Relaxed structures: AgAl2S4

Biaxial strain was applied to AgAl2S4 in the (001) plane. Positive strain is tensile. Indices refer to the conventional cell of the ordered crystal (P-42m). The atoms and the rest of the lattice relaxed, so that the only stress is the imposed one.

AgAl2S4 (P-42m), relaxed in N12 (VASP):
{"group": "P-42m", "cell": {"a": 4.993, "c": 6.011}, "sites": [["Ag", "1a", 0, 0, 0], ["Al", "2f", 0, 0.5, 0.5], ["S", "4n", 0.2653, 0.2653, 0.2727]]}

AgAl2S4 (P-42m), relaxed in BLYP (VASP):
{"group": "P-42m", "cell": {"a": 5.171, "c": 6.268}, "sites": [["Ag", "1a", 0, 0, 0], ["Al", "2f", 0, 0.5, 0.5], ["S", "4n", 0.2629, 0.2629, 0.2787]]}

AgAl2S4 (P-42m), relaxed in r2SCAN+D3(BJ)-ATM (our DFT code):
{"group": "P-42m", "cell": {"a": 5.033, "c": 5.98}, "sites": [["Ag", "1a", 0, 0, 0], ["Al", "2f", 0, 0.5, 0.5], ["S", "4n", 0.2678, 0.2678, 0.2686]]}

AgAl2S4 (P-42m), relaxed in HISS (our DFT code):
{"group": "P-42m", "cell": {"a": 5.014, "c": 6.109}, "sites": [["Ag", "1a", 0, 0, 0], ["Al", "2f", 0, 0.5, 0.5], ["S", "4n", 0.2658, 0.2658, 0.2743]]}

AgAl2S4 (P-42m), relaxed in optB88-vdW (SIESTA):
{"group": "P-42m", "cell": {"a": 5.089, "c": 6.054}, "sites": [["Ag", "1a", 0, 0, 0], ["Al", "2f", 0, 0.5, 0.5], ["S", "4n", 0.2723, 0.2723, 0.2654]]}

AgAl2S4 (P-42m), +0.5% biaxial strain in the (001) plane, relaxed in r2SCAN (our DFT code):
{"group": "P-42m", "cell": {"a": 5.081, "c": 6.002}, "sites": [["Ag", "1a", 0, 0, 0], ["Al", "2f", 0, 0.5, 0.5], ["S", "4n", 0.2658, 0.2658, 0.2708]]}

AgAl2S4 (P-42m), +0.5% biaxial strain in the (001) plane, relaxed in PBEsol (our DFT code):
{"group": "P-42m", "cell": {"a": 5.032, "c": 5.905}, "sites": [["Ag", "1a", 0, 0, 0], ["Al", "2f", 0, 0.5, 0.5], ["S", "4n", 0.2695, 0.2695, 0.2634]]}

AgAl2S4 (P-42m), +0.5% biaxial strain in the (001) plane, relaxed in N12 (VASP):
{"group": "P-42m", "cell": {"a": 5.019, "c": 5.982}, "sites": [["Ag", "1a", 0, 0, 0], ["Al", "2f", 0, 0.5, 0.5], ["S", "4n", 0.265, 0.265, 0.2728]]}

AgAl2S4 (P-42m), +0.5% biaxial strain in the (001) plane, relaxed in BLYP (VASP):
{"group": "P-42m", "cell": {"a": 5.197, "c": 6.24}, "sites": [["Ag", "1a", 0, 0, 0], ["Al", "2f", 0, 0.5, 0.5], ["S", "4n", 0.2626, 0.2626, 0.2788]]}

AgAl2S4 (P-42m), +0.5% biaxial strain in the (001) plane, relaxed in r2SCAN+D3(BJ)-ATM (our DFT code):
{"group": "P-42m", "cell": {"a": 5.059, "c": 5.95}, "sites": [["Ag", "1a", 0, 0, 0], ["Al", "2f", 0, 0.5, 0.5], ["S", "4n", 0.2675, 0.2675, 0.2687]]}

AgAl2S4 (P-42m), +0.5% biaxial strain in the (001) plane, relaxed in HSE06 (our DFT code):
{"group": "P-42m", "cell": {"a": 5.055, "c": 6.104}, "sites": [["Ag", "1a", 0, 0, 0], ["Al", "2f", 0, 0.5, 0.5], ["S", "4n", 0.2656, 0.2656, 0.2734]]}

AgAl2S4 (P-42m), +0.5% biaxial strain in the (001) plane, relaxed in HISS (our DFT code):
{"group": "P-42m", "cell": {"a": 5.04, "c": 6.079}, "sites": [["Ag", "1a", 0, 0, 0], ["Al", "2f", 0, 0.5, 0.5], ["S", "4n", 0.2655, 0.2655, 0.2743]]}

AgAl2S4 (P-42m), +0.5% biaxial strain in the (001) plane, relaxed in optB88-vdW (SIESTA):
{"group": "P-42m", "cell": {"a": 5.115, "c": 6.024}, "sites": [["Ag", "1a", 0, 0, 0], ["Al", "2f", 0, 0.5, 0.5], ["S", "4n", 0.2721, 0.2721, 0.2653]]}

AgAl2S4 (P-42m), +1% biaxial strain in the (001) plane, relaxed in r2SCAN (our DFT code):
{"group": "P-42m", "cell": {"a": 5.106, "c": 5.973}, "sites": [["Ag", "1a", 0, 0, 0], ["Al", "2f", 0, 0.5, 0.5], ["S", "4n", 0.2654, 0.2654, 0.2709]]}

AgAl2S4 (P-42m), +1% biaxial strain in the (001) plane, relaxed in PBEsol (our DFT code):
{"group": "P-42m", "cell": {"a": 5.057, "c": 5.878}, "sites": [["Ag", "1a", 0, 0, 0], ["Al", "2f", 0, 0.5, 0.5], ["S", "4n", 0.2691, 0.2691, 0.2635]]}

AgAl2S4 (P-42m), +1% biaxial strain in the (001) plane, relaxed in N12 (VASP):
{"group": "P-42m", "cell": {"a": 5.044, "c": 5.954}, "sites": [["Ag", "1a", 0, 0, 0], ["Al", "2f", 0, 0.5, 0.5], ["S", "4n", 0.2646, 0.2646, 0.2729]]}

AgAl2S4 (P-42m), +1% biaxial strain in the (001) plane, relaxed in BLYP (VASP):
{"group": "P-42m", "cell": {"a": 5.223, "c": 6.212}, "sites": [["Ag", "1a", 0, 0, 0], ["Al", "2f", 0, 0.5, 0.5], ["S", "4n", 0.2622, 0.2622, 0.2789]]}

AgAl2S4 (P-42m), +1% biaxial strain in the (001) plane, relaxed in r2SCAN+D3(BJ)-ATM (our DFT code):
{"group": "P-42m", "cell": {"a": 5.084, "c": 5.921}, "sites": [["Ag", "1a", 0, 0, 0], ["Al", "2f", 0, 0.5, 0.5], ["S", "4n", 0.2671, 0.2671, 0.2687]]}

AgAl2S4 (P-42m), +1% biaxial strain in the (001) plane, relaxed in HSE06 (our DFT code):
{"group": "P-42m", "cell": {"a": 5.08, "c": 6.076}, "sites": [["Ag", "1a", 0, 0, 0], ["Al", "2f", 0, 0.5, 0.5], ["S", "4n", 0.2653, 0.2653, 0.2735]]}

AgAl2S4 (P-42m), +1% biaxial strain in the (001) plane, relaxed in HISS (our DFT code):
{"group": "P-42m", "cell": {"a": 5.065, "c": 6.049}, "sites": [["Ag", "1a", 0, 0, 0], ["Al", "2f", 0, 0.5, 0.5], ["S", "4n", 0.2652, 0.2652, 0.2744]]}

AgAl2S4 (P-42m), +1% biaxial strain in the (001) plane, relaxed in optB88-vdW (SIESTA):
{"group": "P-42m", "cell": {"a": 5.14, "c": 5.993}, "sites": [["Ag", "1a", 0, 0, 0], ["Al", "2f", 0, 0.5, 0.5], ["S", "4n", 0.2718, 0.2718, 0.2653]]}

AgAl2S4 (P-42m), +1.5% biaxial strain in the (001) plane, relaxed in r2SCAN (our DFT code):
{"group": "P-42m", "cell": {"a": 5.131, "c": 5.944}, "sites": [["Ag", "1a", 0, 0, 0], ["Al", "2f", 0, 0.5, 0.5], ["S", "4n", 0.2651, 0.2651, 0.271]]}

AgAl2S4 (P-42m), +1.5% biaxial strain in the (001) plane, relaxed in PBEsol (our DFT code):
{"group": "P-42m", "cell": {"a": 5.082, "c": 5.85}, "sites": [["Ag", "1a", 0, 0, 0], ["Al", "2f", 0, 0.5, 0.5], ["S", "4n", 0.2686, 0.2686, 0.2636]]}

AgAl2S4 (P-42m), +1.5% biaxial strain in the (001) plane, relaxed in N12 (VASP):
{"group": "P-42m", "cell": {"a": 5.068, "c": 5.925}, "sites": [["Ag", "1a", 0, 0, 0], ["Al", "2f", 0, 0.5, 0.5], ["S", "4n", 0.2643, 0.2643, 0.2731]]}

AgAl2S4 (P-42m), +1.5% biaxial strain in the (001) plane, relaxed in BLYP (VASP):
{"group": "P-42m", "cell": {"a": 5.248, "c": 6.183}, "sites": [["Ag", "1a", 0, 0, 0], ["Al", "2f", 0, 0.5, 0.5], ["S", "4n", 0.2619, 0.2619, 0.279]]}

AgAl2S4 (P-42m), +1.5% biaxial strain in the (001) plane, relaxed in r2SCAN+D3(BJ)-ATM (our DFT code):
{"group": "P-42m", "cell": {"a": 5.109, "c": 5.892}, "sites": [["Ag", "1a", 0, 0, 0], ["Al", "2f", 0, 0.5, 0.5], ["S", "4n", 0.2668, 0.2668, 0.2688]]}

AgAl2S4 (P-42m), +1.5% biaxial strain in the (001) plane, relaxed in HSE06 (our DFT code):
{"group": "P-42m", "cell": {"a": 5.106, "c": 6.047}, "sites": [["Ag", "1a", 0, 0, 0], ["Al", "2f", 0, 0.5, 0.5], ["S", "4n", 0.2649, 0.2649, 0.2736]]}

AgAl2S4 (P-42m), +1.5% biaxial strain in the (001) plane, relaxed in HISS (our DFT code):
{"group": "P-42m", "cell": {"a": 5.09, "c": 6.02}, "sites": [["Ag", "1a", 0, 0, 0], ["Al", "2f", 0, 0.5, 0.5], ["S", "4n", 0.2649, 0.2649, 0.2744]]}

AgAl2S4 (P-42m), +1.5% biaxial strain in the (001) plane, relaxed in optB88-vdW (SIESTA):
{"group": "P-42m", "cell": {"a": 5.166, "c": 5.963}, "sites": [["Ag", "1a", 0, 0, 0], ["Al", "2f", 0, 0.5, 0.5], ["S", "4n", 0.2716, 0.2716, 0.2652]]}

AgAl2S4 (P-42m), +1.5% biaxial strain in the (001) plane, other dimensions held, relaxed in r2SCAN (our DFT code):
{"group": "P-42m", "cell": {"a": 5.131, "c": 6.031}, "sites": [["Ag", "1a", 0, 0, 0], ["Al", "2f", 0, 0.5, 0.5], ["S", "4n", 0.2636, 0.2636, 0.2733]]}

AgAl2S4 (P-42m), +1.5% biaxial strain in the (001) plane, other dimensions held, relaxed in PBEsol (our DFT code):
{"group": "P-42m", "cell": {"a": 5.082, "c": 5.933}, "sites": [["Ag", "1a", 0, 0, 0], ["Al", "2f", 0, 0.5, 0.5], ["S", "4n", 0.267, 0.267, 0.2658]]}

AgAl2S4 (P-42m), +1.5% biaxial strain in the (001) plane, other dimensions held, relaxed in N12 (VASP):
{"group": "P-42m", "cell": {"a": 5.068, "c": 6.011}, "sites": [["Ag", "1a", 0, 0, 0], ["Al", "2f", 0, 0.5, 0.5], ["S", "4n", 0.2628, 0.2628, 0.2752]]}

AgAl2S4 (P-42m), +1.5% biaxial strain in the (001) plane, other dimensions held, relaxed in BLYP (VASP):
{"group": "P-42m", "cell": {"a": 5.248, "c": 6.268}, "sites": [["Ag", "1a", 0, 0, 0], ["Al", "2f", 0, 0.5, 0.5], ["S", "4n", 0.2608, 0.2608, 0.2811]]}

AgAl2S4 (P-42m), +1.5% biaxial strain in the (001) plane, other dimensions held, relaxed in r2SCAN+D3(BJ)-ATM (our DFT code):
{"group": "P-42m", "cell": {"a": 5.109, "c": 5.979}, "sites": [["Ag", "1a", 0, 0, 0], ["Al", "2f", 0, 0.5, 0.5], ["S", "4n", 0.2653, 0.2653, 0.2711]]}

AgAl2S4 (P-42m), +1.5% biaxial strain in the (001) plane, other dimensions held, relaxed in HSE06 (our DFT code):
{"group": "P-42m", "cell": {"a": 5.106, "c": 6.134}, "sites": [["Ag", "1a", 0, 0, 0], ["Al", "2f", 0, 0.5, 0.5], ["S", "4n", 0.2635, 0.2635, 0.2759]]}

AgAl2S4 (P-42m), +1.5% biaxial strain in the (001) plane, other dimensions held, relaxed in HISS (our DFT code):
{"group": "P-42m", "cell": {"a": 5.09, "c": 6.109}, "sites": [["Ag", "1a", 0, 0, 0], ["Al", "2f", 0, 0.5, 0.5], ["S", "4n", 0.2634, 0.2634, 0.2768]]}

AgAl2S4 (P-42m), +1.5% biaxial strain in the (001) plane, other dimensions held, relaxed in optB88-vdW (SIESTA):
{"group": "P-42m", "cell": {"a": 5.166, "c": 6.054}, "sites": [["Ag", "1a", 0, 0, 0], ["Al", "2f", 0, 0.5, 0.5], ["S", "4n", 0.27, 0.27, 0.2676]]}
